Relaxed structures from a DFT study of interstitial Cl in ZnO (P63mc)

They can include metastable forms and reference structures, such as a clean host or a free molecule. Learned potentials proposed many of the starting structures, and made any amorphous part.

A periodic cell (ClO36Zn36, charge +1), relaxed in r2SCAN:
73
Lattice="9.7064 0 0 4.8532 8.406 0 0 0 10.4233" pbc="T T T"
Cl 9.897 7.63 1.195
O 3.263 1.86 1.946
O 9.709 1.866 1.942
O 4.859 4.676 1.944
O 8.101 4.707 1.94
O 11.327 4.699 1.94
O 6.51 7.461 1.944
O 6.452 1.875 1.965
O 12.93 7.452 1.964
Zn 1.619 0.936 2.54
Zn 8.089 0.934 2.542
Zn 3.238 3.74 2.526
Zn 9.709 3.731 2.536
Zn 6.481 3.752 2.538
Zn 4.868 6.543 2.537
Zn 4.848 1.215 2.839
Zn 7.872 6.409 2.82
Zn 11.558 6.391 2.838
O 9.658 7.427 2.899
O 1.618 0.957 4.512
O 8.112 0.951 4.516
O 9.723 3.727 4.509
O 3.267 3.757 4.503
O 6.473 3.753 4.512
O 4.867 6.534 4.511
O 4.862 1.01 4.773
O 8.04 6.511 4.773
O 11.394 6.509 4.775
Zn 3.163 1.934 5.198
Zn 6.568 1.925 5.201
Zn 9.718 1.877 5.192
Zn 8.111 4.58 5.195
Zn 11.341 4.575 5.196
Zn 4.873 4.684 5.19
Zn 6.403 7.538 5.195
Zn 9.717 7.478 5.174
Zn 13.038 7.532 5.199
O 3.162 1.908 7.149
O 6.542 1.903 7.15
O 8.089 4.581 7.144
O 11.321 4.582 7.146
O 6.396 7.518 7.145
O 13.009 7.52 7.147
O 9.703 1.866 7.158
O 4.853 4.673 7.168
O 9.701 7.466 7.226
Zn 4.852 1.077 7.538
Zn 7.947 6.456 7.545
Zn 11.453 6.461 7.537
Zn 1.594 0.944 7.831
Zn 8.104 0.944 7.84
Zn 3.243 3.741 7.841
Zn 6.457 3.736 7.838
Zn 9.703 3.71 7.828
Zn 4.846 6.531 7.84
Zn 9.681 7.447 9.325
O 4.865 0.995 9.545
O 8.009 6.492 9.549
O 11.391 6.51 9.541
O 1.639 0.935 9.797
O 8.085 0.934 9.809
O 3.241 3.737 9.804
O 6.48 3.73 9.801
O 9.716 3.753 9.794
O 4.852 6.553 9.803
Zn 3.288 1.844 10.379
Zn 6.44 1.847 10.394
Zn 9.72 1.876 10.396
Zn 4.868 4.681 10.397
Zn 8.1 4.715 10.375
Zn 11.329 4.726 10.374
Zn 6.515 7.459 10.379
Zn 12.903 7.458 10.394

A periodic cell (ClO36Zn36, atomic moments summing to 0.9 μB), relaxed in r2SCAN:
73
Lattice="9.7064 0 0 4.8532 8.406 0 0 0 10.4233" pbc="T T T"
Zn 4.932 4.665 0.006
Zn 12.986 7.532 0.014
Zn 3.2 1.671 0.059
Zn 9.537 7.518 0.067
O 9.692 1.799 1.936
O 8.036 4.669 1.935
O 11.324 4.653 1.943
O 3.192 1.739 2.013
O 6.426 1.826 1.965
O 4.907 4.673 1.968
O 6.428 7.438 1.951
O 9.584 7.481 2.021
O 12.973 7.488 1.975
Zn 3.293 3.651 2.352
Zn 9.652 3.689 2.389
Zn 11.283 6.6 2.366
Zn 8.06 0.93 2.609
Zn 6.47 3.686 2.61
Zn 4.827 6.512 2.62
Zn 8.01 6.504 2.643
Zn 1.564 0.867 2.651
Zn 4.83 0.913 2.689
O 3.281 3.66 4.361
O 9.607 3.674 4.363
Zn 11.317 4.641 4.417
O 11.289 6.576 4.38
O 1.579 0.901 4.619
O 4.824 0.903 4.649
O 8.066 0.928 4.565
O 6.466 3.697 4.569
O 4.809 6.501 4.583
O 8.045 6.51 4.613
Zn 4.814 4.61 5.143
Zn 12.879 7.448 5.142
Zn 6.457 1.842 5.209
Zn 3.196 1.885 5.191
Zn 9.672 1.885 5.183
Zn 8.091 4.625 5.18
Zn 6.412 7.432 5.245
Zn 9.707 7.41 5.189
Cl 11.11 4.445 6.673
O 4.879 4.571 7.1
O 12.878 7.521 7.097
O 3.193 1.825 7.183
O 6.421 1.821 7.179
O 9.647 1.804 7.16
O 8.031 4.63 7.158
O 6.366 7.395 7.204
O 9.664 7.407 7.18
Zn 1.56 0.864 7.763
Zn 4.803 0.875 7.769
Zn 8.041 0.908 7.795
Zn 6.444 3.683 7.783
Zn 4.671 6.422 7.763
Zn 8.005 6.499 7.773
Zn 9.419 3.553 7.948
Zn 3.483 3.536 8.046
Zn 11.283 6.823 8.042
O 12.28 5.22 8.47
O 1.583 0.872 9.74
O 4.841 0.91 9.737
O 8.029 6.523 9.749
O 8.089 0.972 9.763
O 6.512 3.701 9.755
O 9.741 3.744 9.833
O 4.803 6.501 9.755
O 3.376 3.538 10.076
O 11.24 6.741 10.082
Zn 11.446 4.73 10.291
Zn 6.436 1.838 10.411
Zn 9.728 1.84 10.407
Zn 8.087 4.682 10.406
Zn 6.402 7.425 10.4

A periodic cell (ClO36Zn36, atomic moments summing to 0.9 μB), relaxed in r2SCAN:
73
Lattice="9.7064 0 0 4.8532 8.406 0 0 0 10.4233" pbc="T T T"
Zn 6.496 1.864 0.032
Zn 9.685 1.863 0.032
Zn 8.091 4.668 0.047
Zn 12.945 7.486 0.046
Zn 6.475 7.456 0.052
Zn 9.707 7.455 0.052
Zn 3.233 3.76 1.499
O 4.99 4.74 1.624
O 11.185 4.742 1.624
O 3.233 1.799 1.723
O 6.462 1.875 1.997
O 9.71 1.875 1.999
O 8.088 4.66 2.006
O 12.941 7.437 2.013
O 6.458 7.484 2.012
O 9.717 7.484 2.011
Zn 8.085 0.921 2.57
Zn 1.667 0.978 2.562
Zn 4.799 0.978 2.562
Zn 6.407 3.768 2.554
Zn 9.768 3.768 2.555
Zn 4.857 6.454 2.591
Zn 8.087 6.541 2.567
Zn 11.317 6.455 2.591
Cl 3.242 4.177 3.653
O 8.092 0.936 4.54
O 6.436 3.765 4.549
O 9.747 3.764 4.55
O 8.093 6.551 4.536
O 1.663 0.971 4.551
O 4.813 0.971 4.551
O 4.888 6.523 4.589
O 11.297 6.524 4.59
Zn 6.47 1.877 5.126
Zn 9.714 1.875 5.128
Zn 8.093 4.679 5.114
Zn 6.489 7.494 5.143
Zn 9.697 7.494 5.144
Zn 12.947 7.458 5.123
Zn 3.238 1.732 5.418
Zn 4.949 4.719 5.417
Zn 11.232 4.72 5.419
O 3.234 3.635 5.805
O 6.49 1.857 7.105
O 9.685 1.857 7.106
O 8.088 4.706 7.088
O 6.495 7.479 7.117
O 9.681 7.479 7.121
O 12.94 7.505 7.104
O 4.945 4.733 7.424
O 11.227 4.734 7.429
O 3.236 1.74 7.464
Zn 1.519 0.892 7.818
Zn 4.95 0.891 7.819
Zn 8.086 0.937 7.806
Zn 3.234 3.723 7.797
Zn 6.566 3.694 7.765
Zn 9.607 3.694 7.77
Zn 8.086 6.543 7.802
Zn 4.853 6.653 7.774
Zn 11.321 6.653 7.778
O 6.569 3.675 9.723
O 9.615 3.676 9.728
O 11.333 6.649 9.738
O 4.848 6.652 9.734
O 1.532 0.887 9.778
O 4.943 0.885 9.779
O 8.09 0.927 9.778
O 3.239 3.733 9.819
O 8.09 6.532 9.789
Zn 3.238 1.708 10.15
Zn 5 4.753 10.069
Zn 11.185 4.752 10.071

A periodic cell (ClO36Zn36, charge +1), relaxed in HSE06:
73
Lattice="9.7064 0 0 4.8532 8.406 0 0 0 10.4233" pbc="T T T"
Zn 9.693 1.906 0.026
Zn 4.853 4.704 0.032
Zn 8.097 4.673 0.026
Zn 6.445 7.476 0.025
Zn 12.957 7.483 0.03
Zn 11.326 4.69 0.053
Zn 4.729 0.879 1.647
O 3.124 1.917 1.794
O 9.683 7.377 1.793
O 6.466 1.881 1.888
O 9.686 1.895 1.988
O 4.854 4.673 2.003
O 8.086 4.667 1.99
O 11.339 4.695 2.017
O 6.461 7.484 1.992
O 12.932 7.496 2
Zn 1.608 0.955 2.577
Zn 8.079 0.957 2.6
Zn 3.242 3.706 2.593
Zn 6.472 3.74 2.6
Zn 9.716 3.759 2.605
Zn 4.838 6.546 2.612
Zn 8.088 6.548 2.576
Zn 11.291 6.583 2.592
Cl 5.339 1.235 3.911
O 1.633 0.958 4.558
O 8.18 0.978 4.594
O 3.262 3.73 4.587
O 6.541 3.822 4.595
O 9.744 3.778 4.583
O 4.852 6.554 4.58
O 8.102 6.569 4.557
O 11.318 6.591 4.586
Zn 9.779 1.917 5.194
Zn 4.879 4.695 5.193
Zn 8.152 4.739 5.198
Zn 11.368 4.715 5.17
Zn 6.474 7.493 5.166
Zn 12.963 7.51 5.192
O 4.569 0.789 5.299
Zn 2.997 2.01 5.423
Zn 6.916 2.142 5.449
Zn 9.698 7.223 5.421
O 11.324 4.688 7.144
O 6.456 7.482 7.145
O 9.694 1.904 7.167
O 4.859 4.693 7.167
O 8.095 4.672 7.17
O 12.95 7.494 7.166
O 6.504 1.906 7.295
O 3.173 1.915 7.373
O 9.703 7.424 7.372
Zn 1.54 0.904 7.832
Zn 4.842 0.947 7.777
Zn 3.236 3.831 7.834
Zn 9.72 3.764 7.825
Zn 8.01 6.518 7.831
Zn 11.393 6.519 7.832
Zn 4.849 6.554 7.818
Zn 8.14 0.915 7.853
Zn 6.463 3.817 7.855
O 1.543 0.913 9.784
O 8.113 0.932 9.803
O 3.236 3.823 9.786
O 6.465 3.786 9.805
O 9.718 3.764 9.8
O 8.018 6.514 9.783
O 11.384 6.523 9.785
O 4.845 6.551 9.79
O 4.835 0.942 9.872
Zn 3.11 1.953 10.205
Zn 9.703 7.349 10.205
Zn 6.534 1.923 10.293

A periodic cell (ClO36Zn36, net moment 1 μB), relaxed in HSE06:
73
Lattice="9.7064 0 0 4.8532 8.406 0 0 0 10.4233" pbc="T T T"
Cl 10.095 7.702 1.075
O 9.711 1.871 1.941
O 4.861 4.675 1.938
O 8.096 4.715 1.95
O 3.271 1.855 1.953
O 6.449 1.889 1.981
O 11.329 4.708 1.953
O 12.947 7.443 1.981
O 6.513 7.456 1.95
Zn 1.625 0.933 2.535
Zn 8.082 0.93 2.525
Zn 3.242 3.741 2.519
Zn 9.709 3.743 2.535
Zn 6.479 3.754 2.543
Zn 4.872 6.537 2.543
Zn 4.848 1.058 2.805
Zn 7.953 6.46 2.798
Zn 11.427 6.472 2.803
O 9.608 7.415 3.144
O 1.604 0.946 4.514
O 8.116 0.951 4.507
O 9.709 3.719 4.515
O 3.26 3.752 4.496
O 6.466 3.759 4.518
O 4.869 6.524 4.518
O 4.863 1.042 4.803
O 7.993 6.484 4.831
O 11.421 6.495 4.803
Zn 3.16 1.926 5.171
Zn 6.564 1.925 5.173
Zn 9.711 1.871 5.195
Zn 8.096 4.58 5.206
Zn 11.336 4.578 5.172
Zn 4.859 4.675 5.19
Zn 6.396 7.525 5.206
Zn 9.702 7.47 5.187
Zn 13.036 7.525 5.173
O 3.143 1.916 7.127
O 6.558 1.912 7.131
O 11.32 4.566 7.128
O 13.023 7.525 7.131
O 9.701 1.865 7.169
O 8.089 4.579 7.166
O 4.851 4.669 7.18
O 6.392 7.518 7.166
O 9.7 7.468 7.226
Zn 4.849 1.089 7.489
Zn 11.457 6.457 7.491
Zn 7.955 6.46 7.556
Zn 1.6 0.947 7.835
Zn 8.097 0.939 7.843
Zn 9.71 3.713 7.835
Zn 3.236 3.736 7.851
Zn 6.46 3.728 7.853
Zn 4.841 6.532 7.853
Zn 9.718 7.479 9.329
O 4.845 1.083 9.462
O 11.447 6.458 9.464
O 8.025 6.502 9.555
O 1.629 0.935 9.805
O 8.071 0.925 9.814
O 3.233 3.735 9.812
O 6.485 3.733 9.815
O 9.712 3.746 9.804
O 4.857 6.553 9.815
Zn 3.291 1.837 10.377
Zn 6.41 1.834 10.397
Zn 9.703 1.867 10.393
Zn 4.86 4.675 10.39
Zn 8.101 4.729 10.38
Zn 11.324 4.734 10.377
Zn 12.88 7.438 10.397
Zn 6.528 7.455 10.38

A periodic cell (ClO36Zn36, charge -1), relaxed in HSE06:
73
Lattice="9.7064 0 0 4.8532 8.406 0 0 0 10.4233" pbc="T T T"
Zn 6.516 1.867 0.042
Zn 9.701 1.865 0.043
Zn 12.962 7.476 0.037
Zn 8.109 4.659 0.059
Zn 6.484 7.448 0.063
Zn 9.737 7.449 0.063
Zn 3.248 3.772 1.511
O 5.085 4.743 1.572
O 11.119 4.745 1.569
O 3.249 1.818 1.766
O 6.481 1.874 2.012
O 9.724 1.873 2.013
O 8.104 4.666 2.022
O 6.475 7.486 2.025
O 9.734 7.487 2.025
O 12.958 7.459 2.002
Zn 8.101 0.92 2.598
Zn 1.681 0.976 2.59
Zn 4.817 0.977 2.591
Zn 6.423 3.772 2.577
Zn 9.784 3.771 2.577
Zn 4.864 6.435 2.6
Zn 11.344 6.435 2.601
Zn 8.105 6.545 2.593
Cl 3.25 4.58 3.532
O 1.69 0.985 4.579
O 4.821 0.986 4.579
O 8.108 0.955 4.568
O 6.444 3.772 4.576
O 9.773 3.773 4.576
O 4.929 6.564 4.633
O 8.11 6.559 4.559
O 11.29 6.566 4.634
Zn 8.108 4.687 5.125
Zn 12.963 7.466 5.136
Zn 6.476 1.887 5.152
Zn 9.742 1.886 5.15
Zn 6.517 7.511 5.179
Zn 9.702 7.513 5.181
Zn 3.255 1.806 5.447
Zn 4.879 4.685 5.411
Zn 11.338 4.685 5.415
O 3.257 3.647 5.837
O 6.504 1.844 7.135
O 9.707 1.843 7.133
O 8.105 4.698 7.098
O 12.96 7.507 7.126
O 6.518 7.471 7.152
O 9.695 7.473 7.154
O 3.251 1.675 7.512
O 4.994 4.744 7.46
O 11.213 4.743 7.466
Zn 8.105 0.932 7.823
Zn 3.252 3.697 7.773
Zn 6.582 3.69 7.769
Zn 9.626 3.688 7.769
Zn 8.106 6.533 7.821
Zn 4.874 6.642 7.773
Zn 11.339 6.643 7.773
Zn 1.544 0.876 7.852
Zn 4.959 0.878 7.854
O 6.602 3.663 9.724
O 9.615 3.662 9.724
O 4.868 6.652 9.737
O 11.35 6.652 9.737
O 1.553 0.886 9.819
O 4.956 0.887 9.821
O 8.108 0.926 9.794
O 3.257 3.728 9.834
O 8.109 6.529 9.816
Zn 5.019 4.74 10.038
Zn 11.199 4.74 10.035
Zn 3.255 1.725 10.169

A periodic cell (ClO36Zn36, charge +1), relaxed in DD-RSH-CAM:
73
Lattice="9.7064 0 0 4.8532 8.406 0 0 0 10.4233" pbc="T T T"
Zn 9.697 1.899 0.027
Zn 4.852 4.706 0.027
Zn 8.094 4.675 0.026
Zn 11.321 4.688 0.049
Zn 6.447 7.477 0.024
Zn 12.956 7.481 0.027
Zn 4.749 0.892 1.652
O 3.134 1.917 1.801
O 9.684 7.386 1.801
O 6.473 1.888 1.877
O 9.687 1.891 1.992
O 4.851 4.672 2.001
O 8.084 4.669 1.991
O 11.333 4.692 2.016
O 6.461 7.484 1.996
O 12.928 7.494 2.001
Zn 1.611 0.955 2.572
Zn 8.076 0.956 2.595
Zn 3.24 3.712 2.591
Zn 6.47 3.741 2.596
Zn 9.711 3.757 2.603
Zn 4.838 6.546 2.606
Zn 8.089 6.549 2.573
Zn 11.291 6.58 2.59
Cl 5.315 1.219 3.92
O 1.634 0.959 4.56
O 8.185 0.976 4.594
O 3.259 3.732 4.591
O 6.54 3.827 4.595
O 9.74 3.774 4.583
O 4.853 6.558 4.577
O 8.102 6.569 4.56
O 11.317 6.587 4.591
Zn 9.777 1.912 5.194
Zn 4.878 4.698 5.197
Zn 8.146 4.739 5.194
Zn 11.363 4.71 5.171
Zn 6.475 7.493 5.174
Zn 12.962 7.508 5.197
O 4.551 0.779 5.28
Zn 2.995 2.012 5.422
Zn 6.909 2.139 5.439
Zn 9.695 7.221 5.421
O 11.325 4.689 7.148
O 9.697 1.901 7.169
O 4.859 4.694 7.173
O 8.097 4.673 7.17
O 6.46 7.484 7.153
O 12.951 7.492 7.173
O 6.504 1.906 7.29
O 3.182 1.914 7.369
O 9.704 7.43 7.369
Zn 1.549 0.91 7.83
Zn 4.847 0.949 7.787
Zn 8.139 0.918 7.847
Zn 3.235 3.827 7.832
Zn 6.467 3.815 7.847
Zn 9.721 3.762 7.82
Zn 8.018 6.518 7.83
Zn 11.388 6.52 7.831
Zn 4.853 6.556 7.812
O 1.548 0.915 9.78
O 8.117 0.931 9.796
O 3.234 3.821 9.785
O 6.466 3.789 9.797
O 9.713 3.758 9.8
O 8.021 6.515 9.78
O 11.38 6.523 9.785
O 4.847 6.553 9.788
O 4.839 0.945 9.89
Zn 3.112 1.952 10.222
Zn 9.701 7.352 10.221
Zn 6.544 1.928 10.297

A periodic cell (ClO36Zn36, net moment 1 μB), relaxed in DD-RSH-CAM:
73
Lattice="9.7064 0 0 4.8532 8.406 0 0 0 10.4233" pbc="T T T"
Cl 10.16 7.738 1.099
O 9.713 1.872 1.943
O 4.859 4.674 1.941
O 3.268 1.857 1.957
O 6.453 1.894 1.99
O 8.091 4.705 1.951
O 11.33 4.705 1.955
O 12.954 7.444 1.989
O 6.502 7.457 1.952
Zn 1.626 0.932 2.539
Zn 8.086 0.932 2.532
Zn 3.24 3.74 2.522
Zn 9.708 3.745 2.539
Zn 6.476 3.752 2.546
Zn 4.869 6.535 2.546
Zn 4.846 1.053 2.792
Zn 7.93 6.447 2.79
Zn 11.423 6.473 2.79
O 9.572 7.393 3.134
O 1.606 0.945 4.52
O 8.115 0.95 4.514
O 9.709 3.722 4.52
O 3.258 3.75 4.5
O 6.467 3.759 4.523
O 4.87 6.525 4.523
O 4.865 1.029 4.786
O 7.999 6.487 4.825
O 11.412 6.502 4.785
Zn 3.17 1.921 5.17
Zn 6.556 1.923 5.173
Zn 9.712 1.873 5.188
Zn 8.094 4.586 5.208
Zn 11.336 4.588 5.17
Zn 4.858 4.674 5.188
Zn 6.4 7.52 5.209
Zn 9.705 7.472 5.203
Zn 13.031 7.52 5.173
O 3.15 1.915 7.123
O 6.554 1.911 7.129
O 11.322 4.572 7.123
O 13.021 7.523 7.128
O 9.703 1.866 7.166
O 8.089 4.586 7.167
O 4.852 4.67 7.179
O 6.398 7.515 7.167
O 9.703 7.47 7.241
Zn 4.851 1.089 7.506
Zn 11.457 6.458 7.507
Zn 7.961 6.465 7.576
Zn 1.601 0.949 7.825
Zn 8.1 0.94 7.83
Zn 3.236 3.736 7.838
Zn 6.461 3.728 7.844
Zn 9.711 3.714 7.824
Zn 4.841 6.534 7.844
Zn 9.72 7.481 9.347
O 4.84 1.091 9.461
O 11.451 6.45 9.463
O 8.026 6.503 9.566
O 1.627 0.934 9.798
O 8.07 0.924 9.806
O 3.233 3.735 9.804
O 6.483 3.732 9.809
O 9.71 3.745 9.796
O 4.855 6.551 9.81
Zn 3.285 1.841 10.374
Zn 6.411 1.833 10.396
Zn 9.701 1.866 10.395
Zn 4.859 4.674 10.391
Zn 8.098 4.721 10.379
Zn 11.324 4.727 10.373
Zn 12.881 7.439 10.396
Zn 6.519 7.456 10.379

A periodic cell (ClO36Zn36, charge -1), relaxed in DD-RSH-CAM:
73
Lattice="9.7064 0 0 4.8532 8.406 0 0 0 10.4233" pbc="T T T"
Zn 6.514 1.866 0.034
Zn 9.703 1.865 0.034
Zn 12.962 7.478 0.025
Zn 8.109 4.66 0.054
Zn 6.481 7.451 0.061
Zn 9.738 7.451 0.061
Zn 3.249 3.77 1.505
O 5.078 4.738 1.573
O 11.128 4.738 1.569
O 3.249 1.818 1.76
O 6.482 1.873 2.006
O 9.725 1.873 2.007
O 8.104 4.667 2.021
O 6.476 7.482 2.026
O 9.734 7.483 2.025
O 12.958 7.465 1.994
Zn 8.102 0.924 2.598
Zn 1.679 0.973 2.586
Zn 4.82 0.974 2.586
Zn 6.428 3.769 2.572
Zn 9.779 3.769 2.571
Zn 4.858 6.439 2.596
Zn 11.35 6.438 2.597
Zn 8.105 6.544 2.597
Cl 3.251 4.59 3.526
O 1.688 0.982 4.582
O 4.823 0.982 4.582
O 8.108 0.957 4.568
O 6.445 3.771 4.579
O 9.772 3.772 4.58
O 4.926 6.566 4.638
O 8.109 6.557 4.564
O 11.293 6.568 4.64
Zn 8.108 4.686 5.13
Zn 12.963 7.471 5.147
Zn 6.475 1.886 5.156
Zn 9.742 1.885 5.155
Zn 6.515 7.507 5.181
Zn 9.703 7.508 5.182
Zn 3.256 1.808 5.447
Zn 4.873 4.683 5.409
Zn 11.343 4.683 5.413
O 3.256 3.646 5.831
O 6.502 1.847 7.141
O 9.709 1.846 7.14
O 8.104 4.693 7.105
O 12.958 7.504 7.136
O 6.513 7.473 7.155
O 9.697 7.475 7.157
O 3.251 1.683 7.513
O 4.99 4.741 7.462
O 11.218 4.74 7.467
Zn 8.105 0.934 7.817
Zn 3.252 3.7 7.759
Zn 6.578 3.695 7.776
Zn 9.63 3.693 7.776
Zn 8.106 6.534 7.816
Zn 4.875 6.636 7.779
Zn 11.335 6.637 7.779
Zn 1.551 0.876 7.853
Zn 4.952 0.879 7.854
O 6.6 3.668 9.727
O 9.617 3.667 9.727
O 4.871 6.648 9.738
O 11.347 6.649 9.738
O 1.557 0.885 9.817
O 4.953 0.886 9.818
O 8.108 0.929 9.793
O 3.257 3.728 9.838
O 8.109 6.531 9.816
Zn 5.014 4.738 10.042
Zn 11.203 4.738 10.039
Zn 3.255 1.729 10.165

A periodic cell (ClO36Zn36, net moment 1 μB), relaxed in HSE06:
73
Lattice="9.7064 0 0 4.8532 8.406 0 0 0 10.4233" pbc="T T T"
Zn 6.494 1.863 0.014
Zn 9.685 1.863 0.016
Zn 8.089 4.673 0.028
Zn 6.472 7.462 0.032
Zn 9.708 7.462 0.032
Zn 12.943 7.486 0.021
Zn 3.233 3.748 1.513
O 4.988 4.736 1.644
O 11.185 4.737 1.643
O 3.232 1.789 1.735
O 6.464 1.874 1.984
O 9.709 1.875 1.986
O 8.087 4.664 1.992
O 12.94 7.447 1.992
O 6.46 7.481 1.995
O 9.714 7.482 1.995
Zn 8.086 0.925 2.579
Zn 1.659 0.971 2.567
Zn 4.807 0.972 2.566
Zn 6.415 3.764 2.561
Zn 9.759 3.765 2.563
Zn 4.852 6.465 2.583
Zn 8.087 6.543 2.575
Zn 11.32 6.465 2.583
Cl 3.229 4.197 3.695
O 8.09 0.942 4.55
O 8.09 6.551 4.546
O 1.653 0.963 4.559
O 4.82 0.964 4.558
O 6.443 3.761 4.559
O 9.736 3.761 4.561
O 4.882 6.53 4.589
O 11.297 6.532 4.59
Zn 6.467 1.877 5.138
Zn 9.713 1.876 5.138
Zn 8.089 4.681 5.122
Zn 6.483 7.49 5.147
Zn 9.697 7.491 5.148
Zn 12.944 7.468 5.13
Zn 3.236 1.711 5.404
Zn 4.959 4.724 5.401
Zn 11.216 4.727 5.408
O 3.234 3.619 5.755
O 6.486 1.859 7.118
O 9.688 1.859 7.118
O 8.087 4.698 7.099
O 6.491 7.476 7.123
O 9.684 7.477 7.125
O 12.94 7.501 7.113
O 3.234 1.753 7.44
O 4.935 4.727 7.398
O 11.236 4.728 7.404
Zn 1.531 0.892 7.814
Zn 4.936 0.892 7.815
Zn 8.087 0.937 7.801
Zn 3.234 3.728 7.796
Zn 6.554 3.699 7.776
Zn 9.618 3.698 7.778
Zn 8.086 6.542 7.799
Zn 4.854 6.641 7.779
Zn 11.32 6.642 7.782
O 6.559 3.683 9.73
O 9.621 3.683 9.732
O 4.849 6.64 9.736
O 11.33 6.639 9.738
O 1.54 0.894 9.773
O 4.932 0.893 9.774
O 8.09 0.93 9.774
O 3.238 3.737 9.834
O 8.089 6.538 9.787
Zn 11.187 4.749 10.097
Zn 4.995 4.75 10.096
Zn 3.236 1.719 10.163

A periodic cell (ClO36Zn36, net moment 1 μB), relaxed in DD-RSH-CAM:
73
Lattice="9.7064 0 0 4.8532 8.406 0 0 0 10.4233" pbc="T T T"
Zn 6.493 1.866 0.004
Zn 9.687 1.866 0.006
Zn 8.089 4.671 0.021
Zn 6.469 7.464 0.026
Zn 9.711 7.464 0.026
Zn 12.943 7.486 0.009
Zn 3.233 3.746 1.536
O 4.987 4.732 1.652
O 11.185 4.731 1.653
O 3.232 1.795 1.751
O 6.465 1.87 1.977
O 9.707 1.871 1.98
O 8.086 4.664 1.988
O 12.939 7.446 1.985
O 6.463 7.477 1.991
O 9.71 7.478 1.991
Zn 8.086 0.922 2.578
Zn 1.651 0.963 2.561
Zn 4.814 0.965 2.561
Zn 6.422 3.758 2.555
Zn 9.75 3.759 2.556
Zn 4.852 6.47 2.58
Zn 8.087 6.539 2.576
Zn 11.32 6.47 2.581
Cl 3.23 4.28 3.7
O 8.09 0.944 4.548
O 8.091 6.55 4.548
O 1.646 0.955 4.556
O 4.829 0.955 4.556
O 6.448 3.758 4.561
O 9.733 3.758 4.562
O 4.888 6.543 4.596
O 11.294 6.544 4.597
Zn 6.469 1.875 5.14
Zn 9.712 1.875 5.141
Zn 8.09 4.681 5.125
Zn 12.944 7.473 5.135
Zn 6.485 7.486 5.152
Zn 9.696 7.486 5.154
Zn 3.237 1.675 5.391
Zn 4.962 4.725 5.387
Zn 11.213 4.729 5.393
O 3.234 3.571 5.735
O 6.481 1.859 7.122
O 9.691 1.859 7.121
O 8.086 4.693 7.104
O 6.489 7.48 7.13
O 9.685 7.48 7.133
O 12.94 7.498 7.119
O 3.233 1.768 7.425
O 4.926 4.722 7.377
O 11.244 4.723 7.384
Zn 1.54 0.896 7.82
Zn 4.926 0.898 7.821
Zn 8.086 0.938 7.795
Zn 3.233 3.736 7.813
Zn 6.546 3.703 7.777
Zn 9.625 3.702 7.779
Zn 8.087 6.542 7.797
Zn 4.855 6.632 7.779
Zn 11.319 6.633 7.782
O 6.556 3.689 9.727
O 9.625 3.69 9.729
O 4.852 6.635 9.733
O 11.328 6.633 9.736
O 1.548 0.897 9.777
O 4.925 0.897 9.778
O 8.09 0.933 9.773
O 8.09 6.538 9.79
O 3.239 3.741 9.854
Zn 4.992 4.75 10.115
Zn 11.191 4.748 10.117
Zn 3.236 1.729 10.181
